Relaxed structures: CaSn2

The amount of In in CaSn2 was varied, by putting it in place of one Sn atom (6-fold site) in cells of 24 and 6 atoms. In each cell the atoms and the lattice relaxed.

CaSn2 (R-3m), relaxed in r2SCAN+SOC:
{"group": "R-3m", "cell": {"a": 4.485, "c": 31.838}, "sites": [["Ca", "6c", 0, 0, 0.0809], ["Sn", "6c", 0, 0, 0.1878], ["Sn", "6c", 0, 0, 0.3534]]}

CaSn2 (R-3m), relaxed in HSE03:
{"group": "R-3m", "cell": {"a": 4.486, "c": 32.094}, "sites": [["Ca", "6c", 0, 0, 0.0812], ["Sn", "6c", 0, 0, 0.1876], ["Sn", "6c", 0, 0, 0.3532]]}

In substituting for Sn (6-fold site) in CaSn2 (R-3m), 6.25% In, relaxed in r2SCAN:
{"group": "R3m", "cell": {"a": 9.0, "c": 31.559}, "sites": [["Ca", "3a", 0, 0, 0.4194], ["Ca", "3a", 0, 0, 0.5786], ["Ca", "9b", 0.1673, 0.3346, 0.9136], ["Ca", "9b", 0.1674, 0.3348, 0.7537], ["In", "3a", 0, 0, 0.1454], ["Sn", "3a", 0, 0, 0.3122], ["Sn", "3a", 0, 0, 0.688], ["Sn", "3a", 0, 0, 0.8528], ["Sn", "9b", 0.0003, 0.5001, 0.6878], ["Sn", "9b", 0.0007, 0.5003, 0.3123], ["Sn", "9b", 0.0029, 0.5015, 0.1478], ["Sn", "9b", 0.0049, 0.5024, 0.8527]]}

In substituting for Sn (6-fold site) in CaSn2 (R-3m), 6.25% In, relaxed in PBEsol:
{"group": "R3m", "cell": {"a": 8.945, "c": 30.909}, "sites": [["Ca", "3a", 0, 0, 0.4198], ["Ca", "3a", 0, 0, 0.578], ["Ca", "9b", 0.0005, 0.5003, 0.4208], ["Ca", "9b", 0.1669, 0.3338, 0.9133], ["In", "3a", 0, 0, 0.1441], ["Sn", "3a", 0, 0, 0.3115], ["Sn", "3a", 0, 0, 0.6885], ["Sn", "3a", 0, 0, 0.8532], ["Sn", "9b", 0.0003, 0.5001, 0.6887], ["Sn", "9b", 0.0004, 0.5002, 0.3115], ["Sn", "9b", 0.0036, 0.5018, 0.1475], ["Sn", "9b", 0.0065, 0.5032, 0.8532]]}

In substituting for Sn (6-fold site) in CaSn2 (R-3m), 6.25% In, relaxed in r2SCAN+SOC:
{"group": "R3m", "cell": {"a": 8.993, "c": 31.567}, "sites": [["Ca", "3a", 0, 0, 0.4193], ["Ca", "3a", 0, 0, 0.5786], ["Ca", "9b", 0.1673, 0.3345, 0.9136], ["Ca", "9b", 0.1674, 0.3348, 0.7537], ["In", "3a", 0, 0, 0.1454], ["Sn", "3a", 0, 0, 0.3122], ["Sn", "3a", 0, 0, 0.688], ["Sn", "3a", 0, 0, 0.8528], ["Sn", "9b", 0.0002, 0.5001, 0.6879], ["Sn", "9b", 0.0006, 0.5003, 0.3122], ["Sn", "9b", 0.003, 0.5015, 0.1478], ["Sn", "9b", 0.0049, 0.5025, 0.8528]]}

In substituting for Sn (6-fold site) in CaSn2 (R-3m), 6.25% In, relaxed in HSE03:
{"group": "R3m", "cell": {"a": 9.005, "c": 31.733}, "sites": [["Ca", "3a", 0, 0, 0.0787], ["Ca", "3a", 0, 0, 0.9192], ["Ca", "9b", 0.1671, 0.3343, 0.2535], ["Ca", "9b", 0.1673, 0.3345, 0.4137], ["In", "3a", 0, 0, 0.6456], ["Sn", "3a", 0, 0, 0.1877], ["Sn", "3a", 0, 0, 0.3525], ["Sn", "3a", 0, 0, 0.8124], ["Sn", "9b", 0.0002, 0.5001, 0.1877], ["Sn", "9b", 0.0005, 0.5002, 0.8124], ["Sn", "9b", 0.0033, 0.5017, 0.6481], ["Sn", "9b", 0.005, 0.5025, 0.3526]]}

In substituting for Sn (6-fold site) in CaSn2 (R-3m), 6.25% In, relaxed in HSE06:
{"group": "R3m", "cell": {"a": 8.989, "c": 31.73}, "sites": [["Ca", "3a", 0, 0, 0.4191], ["Ca", "3a", 0, 0, 0.5787], ["Ca", "9b", 0.1672, 0.3345, 0.7535], ["Ca", "9b", 0.1673, 0.3346, 0.9137], ["In", "3a", 0, 0, 0.1457], ["Sn", "3a", 0, 0, 0.3124], ["Sn", "3a", 0, 0, 0.6877], ["Sn", "3a", 0, 0, 0.8524], ["Sn", "9b", 0.0002, 0.5001, 0.6876], ["Sn", "9b", 0.0005, 0.5003, 0.3125], ["Sn", "9b", 0.0033, 0.5017, 0.1481], ["Sn", "9b", 0.0048, 0.5024, 0.8525]]}

In substituting for Sn (6-fold site) in CaSn2 (R-3m), 25% In, relaxed in r2SCAN:
6
Lattice="2.2749 -3.9402 0 4.5497 0 0 -2.2749 1.3134 10.2922" pbc="T T T"
In 2.275 -1.313 0.521
Ca 0 0 2.389
Sn 4.55 -2.627 4.477
Sn 0 0 5.801
Ca 4.55 -2.627 7.901
Sn 2.275 -1.313 9.786

In substituting for Sn (6-fold site) in CaSn2 (R-3m), 25% In, relaxed in PBEsol:
6
Lattice="2.2586 -3.9121 0 4.5173 0 0 -2.2586 1.304 10.0927" pbc="T T T"
In 2.259 -1.304 0.535
Ca 0 0 2.334
Sn 4.517 -2.608 4.365
Sn 0 0 5.712
Ca 4.517 -2.608 7.753
Sn 2.259 -1.304 9.58

In substituting for Sn (6-fold site) in CaSn2 (R-3m), 25% In, relaxed in r2SCAN+SOC:
6
Lattice="2.2747 -3.9399 0 4.5494 0 0 -2.2747 1.3133 10.2834" pbc="T T T"
In 2.275 -1.313 0.519
Ca 0 0 2.386
Sn 4.549 -2.627 4.474
Sn 0 0 5.796
Ca 4.549 -2.627 7.896
Sn 2.275 -1.313 9.778

In substituting for Sn (6-fold site) in CaSn2 (R-3m), 25% In, relaxed in HSE03:
6
Lattice="2.2798 -3.9487 0 4.5596 0 0 -2.2798 1.3162 10.3364" pbc="T T T"
In 2.28 -1.316 0.511
Ca 0 0 2.407
Sn 4.56 -2.632 4.502
Sn 0 0 5.822
Ca 4.56 -2.632 7.932
Sn 2.28 -1.316 9.836

In substituting for Sn (6-fold site) in CaSn2 (R-3m), 25% In, relaxed in HSE06:
6
Lattice="2.2764 -3.9428 0 4.5528 0 0 -2.2764 1.3143 10.3331" pbc="T T T"
In 2.276 -1.314 0.505
Ca 0 0 2.406
Sn 4.553 -2.629 4.503
Sn 0 0 5.818
Ca 4.553 -2.629 7.93
Sn 2.276 -1.314 9.837
